Relaxed structures: Pd2NiSb6

Films of Pd2NiSb6 with (10-10) faces were cut to different thicknesses. Each has the bulk's composition, and bare surfaces. Indices refer to the conventional cell of the ordered crystal (P-31m). The in-plane lattice was held at the bulk's, and all atoms relaxed.

Pd2NiSb6 (P-31m), relaxed in PBEsol:
{"group": "P-31m", "cell": {"a": 6.604, "c": 5.396}, "sites": [["Ni", "1a", 0, 0, 0], ["Pd", "2d", "1/3", "2/3", 0.5], ["Sb", "6k", 0, 0.3507, 0.2088]]}

The (10-10) surface of Pd2NiSb6 (P-31m), 5.7 Å film, relaxed in r2SCAN:
9
Lattice="6.6676 0 0 0 5.4224 0 0 0 17.011" pbc="T T F"
Sb 2.382 1.648 6.821
Pd 0 2.711 6.842
Sb 4.286 3.775 6.821
Ni 3.334 0 8.506
Sb 5.611 1.049 8.506
Sb 1.057 4.373 8.506
Sb 2.382 1.648 10.19
Pd 0 2.711 10.169
Sb 4.286 3.775 10.19

The (10-10) surface of Pd2NiSb6 (P-31m), 5.7 Å film, relaxed in PBEsol:
9
Lattice="6.6034 0 0 0 5.3959 0 0 0 17.011" pbc="T T F"
Sb 2.356 1.628 6.837
Pd 0 2.698 6.841
Sb 4.247 3.768 6.837
Ni 3.302 0 8.506
Sb 5.559 1.046 8.506
Sb 1.045 4.35 8.506
Sb 2.356 1.628 10.174
Pd 0 2.698 10.17
Sb 4.247 3.768 10.174

The (10-10) surface of Pd2NiSb6 (P-31m), 11.4 Å film, relaxed in r2SCAN:
18
Lattice="6.6676 0 0 0 5.4224 0 0 0 22.7301" pbc="T T F"
Sb 2.429 1.61 6.704
Pd 0 2.711 6.685
Sb 4.239 3.813 6.704
Sb 5.634 1.125 8.425
Sb 1.034 4.298 8.425
Ni 3.334 0 8.564
Pd 0 2.711 10.336
Sb 2.164 1.153 10.556
Sb 4.504 4.27 10.556
Sb 5.498 1.153 12.174
Sb 1.17 4.27 12.174
Pd 3.334 2.711 12.394
Ni 0 0 14.167
Sb 2.3 1.125 14.305
Sb 4.367 4.298 14.305
Sb 5.763 1.61 16.026
Pd 3.334 2.711 16.045
Sb 0.905 3.813 16.026

The (10-10) surface of Pd2NiSb6 (P-31m), 11.4 Å film, relaxed in PBEsol:
18
Lattice="6.6034 0 0 0 5.3959 0 0 0 22.7301" pbc="T T F"
Pd 0 2.698 6.705
Sb 2.399 1.587 6.768
Sb 4.204 3.809 6.768
Sb 5.576 1.124 8.445
Sb 1.028 4.272 8.445
Ni 3.302 0 8.6
Pd 0 2.698 10.341
Sb 2.145 1.155 10.557
Sb 4.458 4.241 10.557
Sb 5.447 1.155 12.173
Sb 1.156 4.241 12.173
Pd 3.302 2.698 12.389
Ni 0 0 14.131
Sb 2.274 1.124 14.285
Sb 4.329 4.272 14.285
Sb 5.701 1.587 15.962
Pd 3.302 2.698 16.025
Sb 0.902 3.809 15.962

The (10-10) surface of Pd2NiSb6 (P-31m), 17.2 Å film, relaxed in r2SCAN:
27
Lattice="6.6676 0 0 0 5.4224 0 0 0 28.4492" pbc="T T F"
Sb 2.424 1.618 6.682
Pd 0 2.711 6.664
Sb 4.244 3.805 6.682
Sb 5.648 1.119 8.407
Sb 1.019 4.304 8.407
Ni 3.334 0 8.514
Pd 0 2.711 10.341
Sb 2.156 1.121 10.519
Sb 4.512 4.301 10.519
Sb 5.501 1.151 12.186
Sb 1.167 4.271 12.186
Pd 3.334 2.711 12.329
Ni 0 0 14.225
Sb 2.33 1.118 14.225
Sb 4.338 4.305 14.225
Pd 3.334 2.711 16.12
Sb 5.501 1.151 16.263
Sb 1.167 4.271 16.263
Sb 2.156 1.121 17.931
Sb 4.512 4.301 17.931
Pd 0 2.711 18.109
Ni 3.334 0 19.935
Sb 5.648 1.119 20.042
Sb 1.019 4.304 20.042
Sb 2.424 1.618 21.767
Pd 0 2.711 21.786
Sb 4.244 3.805 21.767

The (10-10) surface of Pd2NiSb6 (P-31m), 17.2 Å film, relaxed in PBEsol:
27
Lattice="6.6034 0 0 0 5.3959 0 0 0 28.4492" pbc="T T F"
Pd 0 2.698 6.714
Sb 2.395 1.598 6.773
Sb 4.208 3.798 6.773
Sb 5.591 1.119 8.461
Sb 1.013 4.277 8.461
Ni 3.302 0 8.575
Pd 0 2.698 10.375
Sb 2.135 1.121 10.549
Sb 4.469 4.275 10.549
Sb 5.454 1.156 12.215
Sb 1.149 4.24 12.215
Pd 3.302 2.698 12.346
Ni 0 0 14.225
Sb 2.297 1.124 14.225
Sb 4.306 4.272 14.225
Pd 3.302 2.698 16.104
Sb 5.454 1.156 16.234
Sb 1.149 4.24 16.234
Sb 2.135 1.121 17.9
Sb 4.469 4.275 17.9
Pd 0 2.698 18.074
Ni 3.302 0 19.874
Sb 5.591 1.119 19.989
Sb 1.013 4.277 19.989
Sb 2.395 1.598 21.676
Pd 0 2.698 21.736
Sb 4.208 3.798 21.676

The (10-10) surface of Pd2NiSb6 (P-31m), 22.9 Å film, relaxed in r2SCAN:
36
Lattice="6.6676 0 0 0 5.4224 0 0 0 34.1683" pbc="T T F"
Pd 0 2.711 6.631
Sb 2.425 1.616 6.654
Sb 4.243 3.807 6.654
Sb 5.648 1.122 8.384
Sb 1.02 4.3 8.384
Ni 3.334 0 8.488
Pd 0 2.711 10.313
Sb 2.151 1.117 10.497
Sb 4.517 4.305 10.497
Sb 5.505 1.159 12.161
Sb 1.163 4.264 12.161
Pd 3.334 2.711 12.301
Ni 0 0 14.188
Sb 2.339 1.118 14.206
Sb 4.328 4.305 14.206
Pd 3.334 2.711 16.121
Sb 5.494 1.12 16.228
Sb 1.174 4.302 16.228
Sb 2.16 1.12 17.941
Sb 4.508 4.302 17.941
Pd 0 2.711 18.047
Ni 3.334 0 19.981
Sb 5.673 1.118 19.962
Sb 0.994 4.305 19.962
Pd 0 2.711 21.868
Sb 2.171 1.159 22.007
Sb 4.497 4.264 22.007
Sb 5.485 1.117 23.671
Sb 1.183 4.305 23.671
Pd 3.334 2.711 23.856
Ni 0 0 25.68
Sb 2.314 1.122 25.785
Sb 4.354 4.3 25.785
Sb 5.759 1.616 27.515
Pd 3.334 2.711 27.537
Sb 0.909 3.807 27.515

The (10-10) surface of Pd2NiSb6 (P-31m), 22.9 Å film, relaxed in PBEsol:
36
Lattice="6.6034 0 0 0 5.3959 0 0 0 34.1683" pbc="T T F"
Pd 0 2.698 6.708
Sb 2.396 1.596 6.773
Sb 4.207 3.8 6.773
Sb 5.591 1.121 8.463
Sb 1.013 4.274 8.463
Ni 3.302 0 8.576
Pd 0 2.698 10.373
Sb 2.13 1.116 10.555
Sb 4.474 4.28 10.555
Sb 5.459 1.165 12.218
Sb 1.144 4.231 12.218
Pd 3.302 2.698 12.344
Ni 0 0 14.213
Sb 2.308 1.124 14.233
Sb 4.295 4.272 14.233
Pd 3.302 2.698 16.132
Sb 5.446 1.124 16.227
Sb 1.158 4.272 16.227
Sb 2.144 1.124 17.941
Sb 4.459 4.272 17.941
Pd 0 2.698 18.037
Sb 5.61 1.124 19.935
Sb 0.994 4.272 19.935
Ni 3.302 0 19.955
Pd 0 2.698 21.824
Sb 2.157 1.165 21.95
Sb 4.446 4.231 21.95
Sb 5.431 1.116 23.613
Sb 1.172 4.28 23.613
Pd 3.302 2.698 23.795
Ni 0 0 25.593
Sb 2.289 1.121 25.706
Sb 4.314 4.274 25.706
Sb 5.698 1.596 27.396
Sb 0.906 3.8 27.396
Pd 3.302 2.698 27.46
